Orthorhombic RhIn2 from first principles

The starting structure is a calculated one from the Alexandria database (agm003199126).

Method
Our DFT code relaxed the cell in r2SCAN, with our DFT code's soft PAW datasets, plane waves to 500 eV, Gaussian smearing of 0.1 eV. A copy was also relaxed with the hybrid HSE06 (our DFT code), PBEsol (our DFT code) and the machine-learned potential MACE-MPA-0.

Computing times, on virtual CPUs of a shared AMD EPYC server
Method | k-points | One run
r2SCAN (our DFT code) | 13×6×13 | 3.5 min on 1 CPU
PBEsol (our DFT code) | 13×6×13 | 1.7 min on 1 CPU
MS-B86bl (VASP) | 13×6×13 | not given
r2SCAN (our DFT code, second run) | 13×6×13 | 1.9 min on 1 CPU
HSE06 (our DFT code) | 11×5×11 | 53 s on 12 CPUs
MACE-MPA-0 | n/a | under 1 s on 1 CPU
One run is the wall time to compute the 6-atom cell from scratch, at fixed geometry with those k-points, plus any analysis of its bands, orbitals and charges, which differs between methods.

HSE06 tends to make a metal's bands too wide and its moments too large, so a GGA is often nearer to measurement. The density of states is a broadened average over interpolated bands, and can be 20% or more from the value at the Fermi level itself.

Properties
Property | r2SCAN | HSE06 | PBEsol | MACE-MPA-0
Formation energy (eV/atom) | −0.374 | −0.462 | −0.274 | −0.294
Volume per atom (Å³) | 22.12 | 21.98 | 21.73 | 22.91
Bulk modulus (GPa) | n/a | 96 | 95 | 73
Density of states at E_F (states/eV per atom) | 0.40 | 0.28 | 0.42 | n/a
Shear modulus (GPa) | n/a | 35 | 32 | 19
Debye temperature from elasticity (K) | n/a | 244 | 234 | 184
Highest phonon at Γ (cm⁻¹) | 222 | 224 | 228 | 195

It has no band gap in r2SCAN, and the states at the Fermi level are mainly In p and Rh d. It has none in HSE06 either.

Stability
At 0 K, r2SCAN finds no imaginary vibration at the zone centre.

Structure
data_RhIn2
_symmetry_space_group_name_H-M 'Cmc21'
_symmetry_Int_Tables_number 36
_cell_length_a 3.037
_cell_length_b 13.124
_cell_length_c 6.659
_cell_angle_alpha 90
_cell_angle_beta 90
_cell_angle_gamma 90
loop_
_atom_site_label
_atom_site_fract_x
_atom_site_fract_y
_atom_site_fract_z
Rh1 0 0.1147 0.9993
In1 0 0.7478 0.2071
In2 0 0.4953 0.2436